Relaxed structures: WMoS4

In WMoS4, every W atom was replaced by Ti, Sn or Hf. Each began in the structure of WMoS4, and the atoms and the lattice relaxed within its symmetry.

HfMoS4 (P-6m2), relaxed in r2SCAN+D3(BJ) (VASP):
{"group": "P-6m2", "cell": {"a": 3.343, "c": 12.28}, "sites": [["Hf", "1d", "1/3", "2/3", 0.5], ["Mo", "1e", "2/3", "1/3", 0], ["S", "2h", "1/3", "2/3", 0.1222], ["S", "2i", "2/3", "1/3", 0.3701]]}

HfMoS4 (P-6m2), relaxed in r2SCAN+rVV10 (VASP):
{"group": "P-6m2", "cell": {"a": 3.348, "c": 12.343}, "sites": [["Hf", "1d", "1/3", "2/3", 0.5], ["Mo", "1e", "2/3", "1/3", 0], ["S", "2h", "1/3", "2/3", 0.1217], ["S", "2i", "2/3", "1/3", 0.3706]]}

HfMoS4 (P-6m2), relaxed in rev-vdW-DF2 (CP2K):
{"group": "P-6m2", "cell": {"a": 3.339, "c": 12.127}, "sites": [["Hf", "1d", "1/3", "2/3", 0.5], ["Mo", "1e", "2/3", "1/3", 0], ["S", "2h", "1/3", "2/3", 0.1253], ["S", "2i", "2/3", "1/3", 0.3675]]}

HfMoS4 (P-6m2), held on the lattice of WMoS4, relaxed in r2SCAN+D3(BJ) (VASP):
{"group": "P-6m2", "cell": {"a": 3.169, "c": 12.359}, "sites": [["Hf", "1d", "1/3", "2/3", 0.5], ["Mo", "1e", "2/3", "1/3", 0], ["S", "2h", "1/3", "2/3", 0.1255], ["S", "2i", "2/3", "1/3", 0.3669]]}

HfMoS4 (P-6m2), held on the lattice of WMoS4, relaxed in PBE+D3(BJ) (VASP):
{"group": "P-6m2", "cell": {"a": 3.151, "c": 12.101}, "sites": [["Hf", "1d", "1/3", "2/3", 0.5], ["Mo", "1e", "2/3", "1/3", 0], ["S", "2h", "1/3", "2/3", 0.129], ["S", "2i", "2/3", "1/3", 0.3623]]}
